Relaxed structures: SiSn

In SiSn, one Sn atom in 16 (site 1 of 4) was replaced by P, Pb or Bi. All runs used one cell of 32 atoms, in which the atoms and the lattice relaxed.

P substituting for Sn (site 1 of 4) in SiSn (P3m1), 1 in 16, spin-polarized, relaxed in r2SCAN:
{"group": "P3m1", "cell": {"a": 8.469, "c": 13.733}, "sites": [["P", "1a", 0, 0, 0.6003], ["Si", "1a", 0, 0, 0.0808], ["Si", "1a", 0, 0, 0.4282], ["Si", "1a", 0, 0, 0.9118], ["Si", "1b", "1/3", "2/3", 0.6584], ["Si", "3d", 0.0001, 0.5001, 0.08], ["Si", "3d", 0.3138, 0.1569, 0.654], ["Si", "3d", 0.5002, 0.0005, 0.9089], ["Si", "3d", 0.5004, 0.0008, 0.4106], ["Sn", "1b", "1/3", "2/3", 0.8473], ["Sn", "1c", "2/3", "1/3", 0.1419], ["Sn", "1c", "2/3", "1/3", 0.3474], ["Sn", "3d", 0.1648, 0.3297, 0.3532], ["Sn", "3d", 0.1657, 0.3313, 0.1447], ["Sn", "3d", 0.3297, 0.1648, 0.8452], ["Sn", "3d", 0.5003, 0.0005, 0.598]]}

P substituting for Sn (site 1 of 4) in SiSn (P3m1), 1 in 16, spin-polarized, relaxed in PBEsol:
{"group": "P3m1", "cell": {"a": 8.442, "c": 13.666}, "sites": [["P", "1a", 0, 0, 0.6009], ["Si", "1a", 0, 0, 0.081], ["Si", "1a", 0, 0, 0.4286], ["Si", "1a", 0, 0, 0.9115], ["Si", "1b", "1/3", "2/3", 0.6584], ["Si", "3d", 0.0004, 0.5002, 0.0802], ["Si", "3d", 0.3132, 0.1566, 0.6539], ["Si", "3d", 0.5003, 0.0005, 0.9086], ["Si", "3d", 0.5004, 0.0009, 0.4104], ["Sn", "1b", "1/3", "2/3", 0.8476], ["Sn", "1c", "2/3", "1/3", 0.1415], ["Sn", "1c", "2/3", "1/3", 0.3472], ["Sn", "3d", 0.1647, 0.3293, 0.3533], ["Sn", "3d", 0.1657, 0.3313, 0.1448], ["Sn", "3d", 0.3297, 0.1649, 0.8452], ["Sn", "3d", 0.5003, 0.0007, 0.5981]]}

Pb substituting for Sn (site 1 of 4) in SiSn (P3m1), 1 in 16, relaxed in r2SCAN:
{"group": "P3m1", "cell": {"a": 8.513, "c": 13.924}, "sites": [["Pb", "1a", 0, 0, 0.597], ["Si", "1a", 0, 0, 0.0802], ["Si", "1a", 0, 0, 0.4062], ["Si", "1a", 0, 0, 0.9116], ["Si", "1b", "1/3", "2/3", 0.6606], ["Si", "3d", 0, 0.5, 0.0803], ["Si", "3d", 0.0001, 0.5001, 0.9122], ["Si", "3d", 0.3383, 0.1692, 0.6616], ["Si", "3d", 0.5001, 0.0001, 0.4105], ["Sn", "1b", "1/3", "2/3", 0.8489], ["Sn", "1c", "2/3", "1/3", 0.143], ["Sn", "1c", "2/3", "1/3", 0.3479], ["Sn", "3d", 0.0001, 0.5, 0.5977], ["Sn", "3d", 0.1668, 0.3337, 0.1426], ["Sn", "3d", 0.1673, 0.3345, 0.3472], ["Sn", "3d", 0.334, 0.167, 0.8494]]}

Pb substituting for Sn (site 1 of 4) in SiSn (P3m1), 1 in 16, relaxed in PBEsol:
{"group": "P3m1", "cell": {"a": 8.487, "c": 13.861}, "sites": [["Pb", "1a", 0, 0, 0.597], ["Si", "1a", 0, 0, 0.0805], ["Si", "1a", 0, 0, 0.406], ["Si", "1a", 0, 0, 0.9115], ["Si", "1b", "1/3", "2/3", 0.6605], ["Si", "3d", 0, 0.5, 0.0806], ["Si", "3d", 0.0002, 0.5001, 0.912], ["Si", "3d", 0.3383, 0.1691, 0.6615], ["Si", "3d", 0.5001, 0.0002, 0.4104], ["Sn", "1b", "1/3", "2/3", 0.8491], ["Sn", "1c", "2/3", "1/3", 0.1429], ["Sn", "1c", "2/3", "1/3", 0.3478], ["Sn", "3d", 0.0001, 0.5, 0.5978], ["Sn", "3d", 0.1668, 0.3336, 0.1425], ["Sn", "3d", 0.1673, 0.3346, 0.3471], ["Sn", "3d", 0.334, 0.167, 0.8496]]}

Bi substituting for Sn (site 1 of 4) in SiSn (P3m1), 1 in 16, relaxed in r2SCAN:
{"group": "P3m1", "cell": {"a": 8.55, "c": 13.888}, "sites": [["Bi", "1a", 0, 0, 0.6008], ["Si", "1a", 0, 0, 0.0788], ["Si", "1a", 0, 0, 0.4051], ["Si", "1a", 0, 0, 0.9096], ["Si", "1b", "1/3", "2/3", 0.6618], ["Si", "3d", 0.0002, 0.5001, 0.0807], ["Si", "3d", 0.0008, 0.5004, 0.9122], ["Si", "3d", 0.3484, 0.1742, 0.6635], ["Si", "3d", 0.5003, 0.0006, 0.4094], ["Sn", "1b", "1/3", "2/3", 0.8507], ["Sn", "1c", "2/3", "1/3", 0.1414], ["Sn", "1c", "2/3", "1/3", 0.347], ["Sn", "3d", 0.0023, 0.5012, 0.5969], ["Sn", "3d", 0.1664, 0.3328, 0.141], ["Sn", "3d", 0.1675, 0.335, 0.3467], ["Sn", "3d", 0.3354, 0.1677, 0.8512]]}

Bi substituting for Sn (site 1 of 4) in SiSn (P3m1), 1 in 16, relaxed in PBEsol:
{"group": "P3m1", "cell": {"a": 8.519, "c": 13.843}, "sites": [["Bi", "1a", 0, 0, 0.6003], ["Si", "1a", 0, 0, 0.0789], ["Si", "1a", 0, 0, 0.405], ["Si", "1a", 0, 0, 0.9098], ["Si", "1b", "1/3", "2/3", 0.6621], ["Si", "3d", 0.0002, 0.5001, 0.0811], ["Si", "3d", 0.0008, 0.5004, 0.9124], ["Si", "3d", 0.3478, 0.1739, 0.6634], ["Si", "3d", 0.5003, 0.0006, 0.4091], ["Sn", "1b", "1/3", "2/3", 0.851], ["Sn", "1c", "2/3", "1/3", 0.1414], ["Sn", "1c", "2/3", "1/3", 0.3469], ["Sn", "3d", 0.0033, 0.5017, 0.5963], ["Sn", "3d", 0.1662, 0.3325, 0.1409], ["Sn", "3d", 0.1676, 0.3351, 0.3467], ["Sn", "3d", 0.335, 0.1675, 0.8517]]}
